Crystal record: Fe2Ni3In5 (C2/m)

This crystal was modelled from Fe2Ni3Al5 (C2/m; itself made from NiAl by substitution) by replacing Al by In.

Structure relaxed by PBEsol in the program VASP. Relaxed separately: the machine-learned potential PET-OMat-S.

Computing times, on virtual CPUs of a shared server
Method | k-points | One run
PBEsol (VASP) | 8×8×7 | 3.1 min on 16 CPUs
PET-OMat-S | n/a | under 1 s on 1 CPU
One run is the wall time to compute the 10-atom cell from scratch, at fixed geometry with those k-points, plus any analysis of its bands, orbitals and charges, which differs between methods.

The density of states is a broadened average over interpolated bands, and can be 20% or more from the value at the Fermi level itself. The spins were started parallel, and another order may lie lower.

data_Fe2Ni3In5
_symmetry_space_group_name_H-M 'C2/m'
_symmetry_Int_Tables_number 12
_cell_length_a 13.286
_cell_length_b 4.388
_cell_length_c 5.404
_cell_angle_alpha 90
_cell_angle_beta 106.49
_cell_angle_gamma 90
loop_
_atom_site_label
_atom_site_fract_x
_atom_site_fract_y
_atom_site_fract_z
In1 0.1989 0 0.7907
In2 0.6005 0 0.3986
In3 0 0 0
Fe1 0.3994 0 0.0997
Ni1 0.2025 0 0.2862
Ni2 0 0 0.5

Formation energy (eV/atom): PBEsol gives 0.034, PET-OMat-S gives 0.079
Spin moment per atom (μB): PBEsol gives 0.39
Volume per atom (Å³): PBEsol gives 15.11, PET-OMat-S gives 16.00
Bulk modulus (GPa): PET-OMat-S gives 92
Density of states at E_F (states/eV per atom): PBEsol gives 0.76

It has no band gap in PBEsol, and the states at the Fermi level are mainly Fe d and Ni d.

At 0 K, PET-OMat-S finds no imaginary vibration in a supercell of 80 atoms. In PBEsol it is unstable against its elements.